Computed properties of CuSbSe2 (P4mm)

This crystal was derived from CuBiO2 (P4mm; itself made from SnO by substitution) by replacing Bi by Sb, then replacing O by Se.

Quantum ESPRESSO relaxed the cell in PBE+D3(BJ), with GBRV 1.5 ultrasoft PBE pseudopotentials, cutoffs of 45 Ry for the orbitals and 360 Ry for the density, and Gaussian smearing of 0.1 eV. A copy was also relaxed with PBEsol+D3(BJ) (GPAW).

Computing times, on virtual CPUs of a shared server
Method | k-points | One run
PBE+D3(BJ) (Quantum ESPRESSO) | 9×9×9 | 2.3 min on 2 CPUs
PBEsol+D3(BJ) (GPAW) | 9×9×9 | not given
revTPSS (VASP) | 9×9×9 | not given
One run is the wall time to compute the 4-atom cell from scratch, at fixed geometry with those k-points, plus any analysis of its bands, orbitals and charges, which differs between methods.

The cell's proportions changed by 30% as it relaxed. A machine-learned potential finds that this structure, once disturbed, distorts and gains at least 91 meV per atom. The density of states is a broadened average over interpolated bands, and can be 20% or more from the value at the Fermi level itself. The Fermi velocity is from interpolated bands, which at times puts it 10 to 20% too low.

The crystal is tetragonal (P4mm). Its primitive cell in POSCAR format:
CuSbSe2
1.0
4.8902 0 0
0 4.8902 0
0 0 3.7805
Se Cu Sb
2 1 1
Direct
0.5 0 0.0743
0 0.5 0.0743
0 0 0.1342
0.5 0.5 0.7173

Method | Formation energy (eV/atom) | Volume per atom (Å³) | Density of states at E_F (states/eV per atom) | Mean Fermi velocity (10⁵ m/s)
PBE+D3(BJ) | −0.011 | 22.60 | 0.24 | 9.1
PBEsol+D3(BJ) | −0.008 | 21.01 | 0.28 | 8.9

It has no band gap in PBE+D3(BJ), and the states at the Fermi level are mainly Sb p and Se p.